Relaxed structures: Sr2NiPdSe4

In Sr2NiPdSe4, every Se atom was replaced by S or Te. Each began in the structure of Sr2NiPdSe4, and the atoms and the lattice relaxed within its symmetry.

Sr2NiPdS4 (C2/m), relaxed in PBEsol (VASP):
{"group": "C2/m", "cell": {"a": 9.959, "b": 6.524, "c": 5.354, "beta": 91.64}, "sites": [["Ni", "2c", 0, 0, 0.5], ["Pd", "2a", 0, 0, 0], ["S", "8j", 0.0995, 0.2376, 0.7376], ["Sr", "4i", 0.1486, 0.5, 0.2504]]}

Sr2NiPdTe4 (C2/m), relaxed in PBEsol (VASP):
{"group": "C2/m", "cell": {"a": 11.147, "b": 7.478, "c": 5.616, "beta": 91.66}, "sites": [["Ni", "2c", 0, 0, 0.5], ["Pd", "2a", 0, 0, 0], ["Sr", "4i", 0.1355, 0.5, 0.2443], ["Te", "8j", 0.1137, 0.2347, 0.7403]]}

Sr2NiPdS4 (C2/m), held on the lattice of Sr2NiPdSe4, relaxed in r2SCAN (VASP):
{"group": "C2/m", "cell": {"a": 10.478, "b": 6.963, "c": 5.563, "beta": 91.3}, "sites": [["Ni", "2c", 0, 0, 0.5], ["Pd", "2a", 0, 0, 0], ["S", "8j", 0.0926, 0.2266, 0.7374], ["Sr", "4i", 0.1514, 0.5, 0.2613]]}

Sr2NiPdS4 (C2/m), held on the lattice of Sr2NiPdSe4, relaxed in PBEsol (VASP):
{"group": "C2/m", "cell": {"a": 10.389, "b": 6.857, "c": 5.468, "beta": 91.58}, "sites": [["Ni", "2c", 0, 0, 0.5], ["Pd", "2a", 0, 0, 0], ["S", "8j", 0.0931, 0.228, 0.7372], ["Sr", "4i", 0.1513, 0.5, 0.2612]]}
